Relaxed structures: KScSeTe

Films of KScSeTe with (11-20) faces were cut to different thicknesses. Each has the bulk's composition, and bare surfaces. Indices refer to the conventional cell of the ordered crystal (R3m). The in-plane lattice was held at the bulk's, and all atoms relaxed.

The (11-20) surface of KScSeTe (R3m), 4.1 Å film, relaxed in HSE06 (VASP):
8
Lattice="8.2496 -0.0053 0 -2.0693 6.8586 0 0 0 15.038" pbc="T T F"
Te 2.202 1.235 6.123
K -1.026 3.793 6.28
Se 4.263 5.468 6.495
Sc 2.265 6.794 7.44
Sc 3.3 3.365 7.599
Se 5.298 2.039 8.543
K 0.009 0.364 8.758
Te 1.167 4.664 8.915

The (11-20) surface of KScSeTe (R3m), 4.1 Å film, relaxed in PBEsol (VASP):
8
Lattice="8.1665 0.001 0 -2.0433 6.7724 0 0 0 15.038" pbc="T T F"
Te 2.148 1.243 6.141
K -1 3.697 6.283
Se 4.247 5.416 6.501
Sc 2.244 6.727 7.424
Sc 3.266 3.341 7.614
Se 5.269 2.03 8.537
K 0.021 0.311 8.755
Te 1.127 4.629 8.897

The (11-20) surface of KScSeTe (R3m), 4.1 Å film, relaxed in r2SCAN (VASP):
8
Lattice="8.2244 -0.0189 0 -2.0743 6.8751 0 0 0 15.038" pbc="T T F"
Te 2.18 1.238 6.121
K -1.027 3.788 6.262
Se 4.252 5.477 6.495
Sc 2.247 6.808 7.437
Sc 3.284 3.37 7.601
Se 5.289 2.039 8.543
K 0.01 0.35 8.776
Te 1.143 4.676 8.917

The (11-20) surface of KScSeTe (R3m), 6.1 Å film, relaxed in HSE06 (VASP):
12
Lattice="8.2496 -0.0053 0 -2.0693 6.8586 0 0 0 17.0761" pbc="T T F"
K 7.051 3.541 6.005
Te 2.36 1.723 6.182
Se 4.209 5.209 6.538
Sc 2.297 6.84 6.878
K 0.124 0.16 8.538
Se 5.485 1.73 8.538
Sc 3.377 3.492 8.538
Te 0.862 4.991 8.538
Sc 2.297 6.84 10.199
Se 4.209 5.209 10.538
Te 2.36 1.723 10.894
K 7.051 3.541 11.071

The (11-20) surface of KScSeTe (R3m), 6.1 Å film, relaxed in PBEsol (VASP):
12
Lattice="8.1665 0.001 0 -2.0433 6.7724 0 0 0 17.0761" pbc="T T F"
K 7.014 3.461 6.049
Te 2.302 1.734 6.223
Se 4.185 5.144 6.549
Sc 2.27 6.767 6.885
K 0.113 0.146 8.538
Se 5.439 1.716 8.538
Sc 3.358 3.472 8.538
Te 0.845 4.934 8.538
Sc 2.27 6.767 10.191
Se 4.185 5.144 10.527
Te 2.302 1.734 10.853
K 7.014 3.461 11.027

The (11-20) surface of KScSeTe (R3m), 6.1 Å film, relaxed in r2SCAN (VASP):
12
Lattice="8.2244 -0.0189 0 -2.0743 6.8751 0 0 0 17.0761" pbc="T T F"
K 7.032 3.504 6.005
Te 2.333 1.722 6.17
Se 4.202 5.223 6.537
Sc 2.273 6.855 6.872
K 0.121 0.163 8.538
Se 5.469 1.73 8.538
Sc 3.374 3.518 8.538
Te 0.837 5 8.538
Sc 2.273 6.855 10.204
Se 4.202 5.223 10.539
Te 2.333 1.722 10.906
K 7.032 3.504 11.071

The (11-20) surface of KScSeTe (R3m), 8.2 Å film, relaxed in HSE06 (VASP):
16
Lattice="8.2496 -0.0053 0 -2.0693 6.8586 0 0 0 19.1141" pbc="T T F"
Te 2.373 1.7 6.087
K 7.164 3.521 6.119
Se 4.165 5.236 6.428
Sc 4.366 0.028 7.069
K 0.04 0.077 8.211
Sc 3.333 3.466 8.207
Se 5.422 1.74 8.667
Te 0.934 5.091 8.655
Se 4.388 5.17 10.447
Te 1.968 1.661 10.46
Sc 4.368 0.037 10.907
K -0.995 3.506 10.903
Sc 3.331 3.457 12.045
Se 5.199 1.807 12.686
K 8.199 0.091 12.995
Te 1.339 5.129 13.028

The (11-20) surface of KScSeTe (R3m), 8.2 Å film, relaxed in PBEsol (VASP):
16
Lattice="8.1665 0.001 0 -2.0433 6.7724 0 0 0 19.1141" pbc="T T F"
Te 2.316 1.698 6.151
K 7.111 3.458 6.192
Se 4.137 5.167 6.45
Sc 4.319 0.036 7.084
K 0.032 0.063 8.234
Sc 3.313 3.441 8.247
Se 5.386 1.714 8.695
Te 0.918 5.044 8.68
Te 1.94 1.658 10.434
Se 4.364 5.1 10.419
Sc 4.335 0.055 10.867
K -0.989 3.449 10.88
Sc 3.298 3.422 12.031
Se 5.159 1.781 12.664
K 8.133 0.072 12.922
Te 1.295 5.084 12.963

The (11-20) surface of KScSeTe (R3m), 8.2 Å film, relaxed in r2SCAN (VASP):
16
Lattice="8.2244 -0.0189 0 -2.0743 6.8751 0 0 0 19.1141" pbc="T T F"
Te 2.349 1.699 6.082
K 7.131 3.497 6.111
Se 4.159 5.244 6.423
Sc 4.356 0.025 7.055
K 0.036 0.075 8.23
Sc 3.321 3.474 8.2
Te 0.911 5.1 8.636
Se 5.415 1.739 8.658
Te 1.948 1.663 10.478
Se 4.378 5.177 10.456
Sc 4.358 0.036 10.914
K -1.001 3.512 10.884
Sc 3.319 3.462 12.06
Se 5.196 1.806 12.691
K 8.168 0.059 13.003
Te 1.312 5.137 13.032
